Relaxed structures: Ba2WO3F4

In Ba2WO3F4, one O atom in 12 (site 2 of 3) was replaced by H or P. All runs used one cell of 40 atoms, in which the atoms and the lattice relaxed.

Ba2WO3F4 (Cc), relaxed in r2SCAN+D3(BJ)-ATM:
{"group": "Cc", "cell": {"a": 11.437, "b": 9.406, "c": 7.171, "beta": 126.1}, "sites": [["Ba", "4a", 0.0012, 0.1181, 0.0009], ["Ba", "4a", 0.2086, 0.325, 0.6722], ["F", "4a", 0.0033, 0.1509, 0.3791], ["F", "4a", 0.1894, 0.0834, 0.8932], ["F", "4a", 0.3208, 0.4623, 0.058], ["F", "4a", 0.4632, 0.1668, 0.1921], ["O", "4a", 0.0605, 0.4079, 0.1789], ["O", "4a", 0.2845, 0.1839, 0.3926], ["O", "4a", 0.3688, 0.0616, 0.7928], ["W", "4a", 0.3841, 0.031, 0.549]]}

Ba2WO3F4 (Cc), relaxed in r2SCANh:
{"group": "Cc", "cell": {"a": 11.465, "b": 9.426, "c": 7.169, "beta": 126.03}, "sites": [["Ba", "4a", 0.0014, 0.1181, 0.0006], ["Ba", "4a", 0.2091, 0.3244, 0.6726], ["F", "4a", 0.0036, 0.1507, 0.3792], ["F", "4a", 0.1902, 0.083, 0.894], ["F", "4a", 0.3214, 0.4631, 0.0574], ["F", "4a", 0.4627, 0.1661, 0.1908], ["O", "4a", 0.059, 0.4078, 0.1788], ["O", "4a", 0.2849, 0.1833, 0.3942], ["O", "4a", 0.3684, 0.0604, 0.7924], ["W", "4a", 0.3839, 0.0311, 0.5488]]}

H substituting for O (site 2 of 3) in Ba2WO3F4 (Cc), 1 in 12, spin-polarized, relaxed in HSE06:
40
Lattice="-1.5333 -4.7829 -5.8271 -1.5043 4.7257 -5.789 11.5443 0.0361 -0.0365" pbc="T T T"
O 2.623 -0.881 -10.587
O -0.043 -0.57 -9.978
F 9.019 -0.743 -9.364
F 6.955 1.376 -9.42
H -1.53 1.556 -9.26
Ba 6.395 -1.159 -8.726
W -0.926 0.156 -8.376
F 4.102 0.338 -8.411
O 0.44 1.012 -7.791
Ba 2.36 -1.742 -7.733
Ba 8.029 3.02 -7.689
F -0.619 -1.67 -7.577
F 5.175 3.169 -7.583
O 9.367 0.582 -6.977
F 1.09 -3.983 -6.512
F 4.8 -1.432 -6.537
F -0.976 3.317 -6.517
O 7.974 -1.727 -6.426
F 6.901 0.799 -6.363
O 2.22 3.02 -6.434
Ba 9.989 -3.667 -5.886
Ba 4.277 1.149 -5.844
F 1.915 -0.313 -5.559
W 8.518 -0.307 -5.533
F 7.763 4.38 -5.485
W 2.697 4.458 -5.53
F 2.957 -3.157 -4.819
Ba 5.933 -3.064 -4.84
O 9.945 -0.968 -4.78
Ba 0.174 1.697 -4.842
F 8.866 1.525 -4.634
O 7.305 -0.562 -4.09
F 4.799 -0.789 -3.561
F 2.713 1.442 -3.643
O 5.888 1.74 -3.539
Ba 2.177 -1.04 -2.923
F -0.137 0.346 -2.622
W 6.368 0.304 -2.643
O 7.789 0.904 -1.84
O 5.12 0.559 -1.264

H substituting for O (site 2 of 3) in Ba2WO3F4 (Cc), 1 in 12, spin-polarized, relaxed in PBEsol:
40
Lattice="-1.4776 -4.7145 -5.7721 -1.4451 4.664 -5.7404 11.4028 0.0405 -0.1133" pbc="T T T"
O 2.692 -0.847 -10.495
O -0.003 -0.573 -9.901
F 8.939 -0.721 -9.358
F 6.918 1.366 -9.402
H -1.465 1.556 -9.188
Ba 6.362 -1.137 -8.691
F 4.108 0.353 -8.366
W -0.85 0.149 -8.307
O 0.537 1.023 -7.759
Ba 2.391 -1.69 -7.717
Ba 7.984 3.007 -7.71
F -0.558 -1.665 -7.496
F 5.166 3.114 -7.535
O 9.355 0.587 -6.962
F 1.092 -3.909 -6.503
O 7.929 -1.731 -6.46
F 4.785 -1.408 -6.518
F -0.928 3.265 -6.477
F 6.861 0.79 -6.391
O 2.226 2.967 -6.433
Ba 9.897 -3.616 -5.887
Ba 4.258 1.149 -5.821
F 1.92 -0.293 -5.55
W 8.457 -0.307 -5.537
F 7.698 4.31 -5.494
W 2.691 4.417 -5.513
Ba 5.888 -3.048 -4.86
F 2.919 -3.072 -4.786
O 9.897 -0.982 -4.773
Ba 0.202 1.659 -4.83
F 8.789 1.517 -4.635
O 7.241 -0.597 -4.103
F 4.74 -0.778 -3.576
F 2.69 1.443 -3.648
O 5.84 1.748 -3.579
Ba 2.149 -1.016 -2.92
W 6.312 0.299 -2.664
F -0.13 0.358 -2.597
O 7.764 0.899 -1.878
O 5.083 0.589 -1.276

H substituting for O (site 2 of 3) in Ba2WO3F4 (Cc), 1 in 12, spin-polarized, relaxed in r2SCAN:
40
Lattice="-1.4996 -4.7555 -5.8086 -1.4748 4.7065 -5.7762 11.4643 0.0312 -0.0783" pbc="T T T"
O 2.675 -0.862 -10.572
O -0.009 -0.576 -9.959
F 8.977 -0.722 -9.396
F 6.937 1.389 -9.433
H -1.459 1.572 -9.231
Ba 6.382 -1.142 -8.719
W -0.876 0.158 -8.358
F 4.085 0.345 -8.392
O 0.522 0.982 -7.774
Ba 2.356 -1.71 -7.735
Ba 7.996 3.032 -7.706
F -0.601 -1.679 -7.564
F 5.149 3.138 -7.597
O 9.352 0.59 -6.996
F 1.097 -3.958 -6.521
O 7.961 -1.737 -6.455
F 4.787 -1.432 -6.542
O 2.228 2.997 -6.45
F -0.947 3.288 -6.514
F 6.87 0.778 -6.411
Ba 9.95 -3.652 -5.89
Ba 4.266 1.14 -5.838
W 8.487 -0.307 -5.553
F 1.901 -0.321 -5.542
W 2.698 4.441 -5.537
F 7.708 4.355 -5.485
F 2.944 -3.121 -4.811
Ba 5.899 -3.065 -4.848
O 9.934 -0.952 -4.796
Ba 0.174 1.674 -4.827
F 8.804 1.538 -4.662
O 7.272 -0.579 -4.114
F 2.685 1.447 -3.651
F 4.76 -0.772 -3.593
O 5.867 1.747 -3.569
Ba 2.159 -1.046 -2.931
W 6.338 0.302 -2.664
F -0.163 0.351 -2.589
O 7.782 0.888 -1.868
O 5.101 0.575 -1.277

H substituting for O (site 2 of 3) in Ba2WO3F4 (Cc), 1 in 12, spin-polarized, relaxed in r2SCAN+D3(BJ)-ATM:
40
Lattice="-1.4868 -4.7395 -5.7918 -1.4621 4.6931 -5.7615 11.4192 0.0312 -0.0918" pbc="T T T"
O 2.687 -0.857 -10.549
O 0.003 -0.579 -9.936
F 8.949 -0.718 -9.386
F 6.919 1.389 -9.42
H -1.438 1.575 -9.208
Ba 6.365 -1.135 -8.704
F 4.07 0.353 -8.374
W -0.86 0.16 -8.335
O 0.545 0.974 -7.755
Ba 2.351 -1.697 -7.722
Ba 7.974 3.03 -7.698
F 5.137 3.128 -7.582
F -0.589 -1.677 -7.541
O 9.326 0.598 -6.988
F 1.097 -3.944 -6.51
O 7.941 -1.735 -6.454
F 4.774 -1.426 -6.532
F -0.933 3.277 -6.5
F 6.848 0.775 -6.407
O 2.229 2.985 -6.444
Ba 9.92 -3.64 -5.884
Ba 4.253 1.137 -5.83
F 1.89 -0.327 -5.528
W 8.463 -0.306 -5.55
F 7.677 4.337 -5.478
W 2.696 4.428 -5.529
F 2.937 -3.106 -4.795
Ba 5.88 -3.059 -4.844
O 9.913 -0.947 -4.795
Ba 0.177 1.667 -4.813
F 8.773 1.538 -4.656
O 7.25 -0.583 -4.112
F 4.741 -0.769 -3.591
F 2.674 1.444 -3.648
O 5.849 1.746 -3.573
Ba 2.149 -1.046 -2.929
W 6.318 0.303 -2.665
F -0.171 0.356 -2.576
O 7.764 0.887 -1.873
O 5.085 0.582 -1.279

H substituting for O (site 2 of 3) in Ba2WO3F4 (Cc), 1 in 12, spin-polarized, relaxed in r2SCANh:
40
Lattice="-1.5017 -4.7504 -5.7995 -1.4775 4.7 -5.7659 11.4505 0.0305 -0.0698" pbc="T T T"
O 2.662 -0.867 -10.556
O -0.011 -0.577 -9.942
F 8.964 -0.722 -9.372
F 6.924 1.387 -9.411
H -1.463 1.571 -9.215
Ba 6.37 -1.142 -8.7
F 4.074 0.338 -8.377
W -0.883 0.16 -8.341
O 0.509 0.977 -7.754
Ba 2.347 -1.71 -7.718
Ba 7.98 3.028 -7.685
F -0.61 -1.677 -7.553
F 5.132 3.135 -7.583
O 9.323 0.593 -6.978
F 1.097 -3.959 -6.504
F 4.776 -1.432 -6.528
F -0.948 3.285 -6.501
O 7.945 -1.732 -6.434
F 6.856 0.776 -6.387
O 2.224 2.992 -6.432
Ba 9.936 -3.648 -5.873
Ba 4.256 1.135 -5.826
F 1.897 -0.321 -5.529
W 8.472 -0.307 -5.539
W 2.694 4.431 -5.523
F 7.696 4.353 -5.469
F 2.942 -3.125 -4.801
Ba 5.892 -3.059 -4.835
O 9.914 -0.947 -4.786
Ba 0.172 1.675 -4.816
F 8.788 1.533 -4.645
O 7.26 -0.574 -4.101
F 4.755 -0.769 -3.581
F 2.682 1.442 -3.641
O 5.858 1.742 -3.554
Ba 2.157 -1.046 -2.921
W 6.328 0.302 -2.655
F -0.163 0.345 -2.587
O 7.763 0.884 -1.857
O 5.09 0.571 -1.273

P substituting for O (site 2 of 3) in Ba2WO3F4 (Cc), 1 in 12, spin-polarized, relaxed in HSE06:
40
Lattice="-1.6067 -4.8565 -5.9315 -1.6295 4.7144 -5.8141 11.7397 -0.0271 0.1105" pbc="T T T"
O -0.015 -0.779 -9.902
F 6.947 1.26 -9.445
F 9.134 -0.946 -9.318
Ba 6.377 -1.263 -8.737
W -1.065 0.14 -8.488
F 4.056 0.212 -8.396
Ba 2.305 -1.835 -7.664
O 0.322 0.832 -7.724
F -0.78 -1.735 -7.626
Ba 7.982 2.884 -7.605
F 5.162 3.075 -7.602
O 9.373 0.437 -7.033
F 1.16 -4.194 -6.472
F 4.815 -1.561 -6.528
F 6.865 0.682 -6.458
F -1.054 3.32 -6.481
O 7.974 -1.82 -6.387
O 2.218 2.899 -6.305
Ba 9.895 -3.801 -6.026
Ba 4.285 1.044 -5.774
W 8.473 -0.357 -5.525
F 2.021 -0.306 -5.51
W 2.733 4.335 -5.406
F 7.701 4.345 -5.415
F 3.096 -3.354 -4.809
Ba 5.953 -3.152 -4.794
F 8.735 1.539 -4.784
Ba 0.136 1.637 -4.85
O 9.895 -0.893 -4.702
O 4.226 3.778 -4.716
O 7.251 -0.592 -4.111
P 0.19 -2.779 -4.024
F 4.834 -0.855 -3.474
F 2.78 1.408 -3.49
O 5.913 1.699 -3.425
Ba 2.312 -0.961 -2.684
F -0.199 0.326 -2.659
W 6.425 0.249 -2.576
O 7.896 0.825 -1.845
O 5.23 0.449 -1.157

P substituting for O (site 2 of 3) in Ba2WO3F4 (Cc), 1 in 12, spin-polarized, relaxed in PBEsol:
40
Lattice="-1.6483 -4.6731 -5.8946 -1.6607 4.5756 -5.8125 11.8132 -0.0145 0.1625" pbc="T T T"
O -0.106 -0.693 -9.867
F 6.906 1.27 -9.436
F 9.189 -1.129 -9.031
Ba 6.386 -1.178 -8.673
W -1.145 0.139 -8.415
F 4.047 0.259 -8.351
Ba 2.219 -1.641 -7.689
Ba 7.868 2.939 -7.716
F -0.7 -1.732 -7.574
O 0.276 0.736 -7.541
F 5.133 2.99 -7.53
O 9.347 0.586 -7.02
F 4.871 -1.454 -6.473
O 7.978 -1.723 -6.391
F 6.862 0.761 -6.425
F 1.185 -3.901 -6.348
O 2.252 2.812 -6.298
F -0.882 3.261 -6.349
Ba 9.916 -3.642 -5.964
Ba 4.295 1.022 -5.704
F 2.08 -0.32 -5.463
W 8.45 -0.264 -5.486
F 7.688 4.232 -5.448
W 2.726 4.263 -5.38
Ba 5.96 -3.076 -4.801
Ba 0.208 1.501 -4.811
O 9.931 -0.794 -4.718
F 8.681 1.592 -4.713
O 4.229 3.698 -4.663
F 3.107 -3.143 -4.633
P 0.188 -2.718 -4.087
O 7.264 -0.596 -4.072
F 2.768 1.339 -3.457
F 4.861 -0.823 -3.402
O 5.926 1.729 -3.422
Ba 2.331 -1.083 -2.636
F -0.265 0.137 -2.647
W 6.418 0.278 -2.54
O 7.945 0.83 -1.852
O 5.274 0.55 -1.092

P substituting for O (site 2 of 3) in Ba2WO3F4 (Cc), 1 in 12, spin-polarized, relaxed in r2SCAN:
40
Lattice="-1.5757 -4.8409 -5.9259 -1.5928 4.6809 -5.795 11.6396 -0.0196 0.07" pbc="T T T"
O 0.012 -0.811 -9.897
F 6.936 1.273 -9.458
F 9.078 -0.977 -9.335
Ba 6.358 -1.257 -8.738
W -1.021 0.125 -8.477
F 4.029 0.217 -8.375
Ba 2.266 -1.806 -7.661
O 0.411 0.764 -7.718
F -0.73 -1.763 -7.601
Ba 7.951 2.907 -7.616
F 5.125 3.041 -7.6
O 9.327 0.449 -7.071
F 1.129 -4.191 -6.487
F 4.79 -1.566 -6.539
F 6.825 0.671 -6.497
F -1.052 3.254 -6.478
O 7.938 -1.824 -6.416
O 2.235 2.863 -6.313
Ba 9.848 -3.802 -6.047
Ba 4.275 1.027 -5.769
W 8.425 -0.353 -5.547
F 2.013 -0.335 -5.464
W 2.726 4.313 -5.406
F 7.631 4.321 -5.397
F 3.043 -3.31 -4.823
Ba 5.917 -3.153 -4.81
Ba 0.141 1.59 -4.842
F 8.674 1.554 -4.817
O 9.877 -0.864 -4.738
O 4.242 3.788 -4.715
O 7.222 -0.603 -4.125
P 0.211 -2.757 -4.038
F 4.802 -0.838 -3.518
F 2.749 1.414 -3.507
O 5.888 1.71 -3.46
Ba 2.306 -0.976 -2.698
F -0.216 0.301 -2.642
W 6.381 0.255 -2.591
O 7.87 0.817 -1.858
O 5.176 0.479 -1.182

P substituting for O (site 2 of 3) in Ba2WO3F4 (Cc), 1 in 12, spin-polarized, relaxed in r2SCAN+D3(BJ)-ATM:
40
Lattice="-1.5639 -4.8231 -5.9085 -1.5791 4.6624 -5.7775 11.5921 -0.017 0.0572" pbc="T T T"
O 0.023 -0.816 -9.87
F 6.911 1.273 -9.444
F 9.044 -0.97 -9.327
Ba 6.343 -1.253 -8.72
W -1.008 0.127 -8.456
F 4.01 0.224 -8.35
O 0.428 0.759 -7.696
F -0.724 -1.762 -7.579
Ba 2.253 -1.791 -7.647
Ba 7.927 2.903 -7.611
F 5.11 3.029 -7.576
O 9.293 0.46 -7.066
F 1.123 -4.174 -6.471
F 4.778 -1.559 -6.526
F 6.803 0.675 -6.481
F -1.043 3.234 -6.464
O 7.913 -1.818 -6.412
O 2.236 2.849 -6.304
Ba 9.811 -3.792 -6.041
Ba 4.263 1.02 -5.757
W 8.402 -0.35 -5.541
F 2.004 -0.344 -5.443
W 2.723 4.298 -5.395
F 7.599 4.297 -5.389
F 3.034 -3.292 -4.803
Ba 5.898 -3.144 -4.802
Ba 0.141 1.578 -4.828
F 8.657 1.552 -4.801
O 9.86 -0.862 -4.744
O 4.241 3.776 -4.707
O 7.208 -0.607 -4.115
P 0.218 -2.742 -4.039
F 4.787 -0.833 -3.519
F 2.737 1.41 -3.502
O 5.873 1.71 -3.464
Ba 2.303 -0.98 -2.697
F -0.224 0.295 -2.635
W 6.361 0.259 -2.589
O 7.85 0.819 -1.856
O 5.154 0.491 -1.184

P substituting for O (site 2 of 3) in Ba2WO3F4 (Cc), 1 in 12, spin-polarized, relaxed in r2SCANh:
40
Lattice="-1.5765 -4.8395 -5.9056 -1.5913 4.6813 -5.7773 11.6358 -0.0168 0.0699" pbc="T T T"
O 0.031 -0.803 -9.852
F 6.918 1.274 -9.429
F 9.073 -0.925 -9.347
Ba 6.356 -1.257 -8.713
W -1.019 0.131 -8.449
F 4.025 0.214 -8.349
O 0.382 0.791 -7.674
F -0.772 -1.76 -7.605
Ba 2.282 -1.812 -7.633
Ba 7.948 2.894 -7.591
F 5.121 3.045 -7.579
O 9.31 0.447 -7.049
F 1.133 -4.19 -6.452
F 4.785 -1.566 -6.522
F 6.82 0.666 -6.47
F -1.051 3.254 -6.462
O 7.933 -1.823 -6.392
O 2.234 2.87 -6.285
Ba 9.839 -3.805 -6.02
Ba 4.276 1.03 -5.754
W 8.425 -0.355 -5.533
F 2.013 -0.324 -5.452
W 2.736 4.312 -5.385
F 7.635 4.318 -5.382
F 3.064 -3.318 -4.806
Ba 5.918 -3.146 -4.792
F 8.672 1.547 -4.797
Ba 0.147 1.606 -4.817
O 9.866 -0.868 -4.724
O 4.245 3.78 -4.704
O 7.22 -0.598 -4.111
P 0.22 -2.754 -4.022
F 4.803 -0.832 -3.509
F 2.752 1.416 -3.491
O 5.888 1.707 -3.444
Ba 2.311 -0.967 -2.686
F -0.207 0.297 -2.633
W 6.382 0.256 -2.585
O 7.859 0.816 -1.845
O 5.171 0.471 -1.182
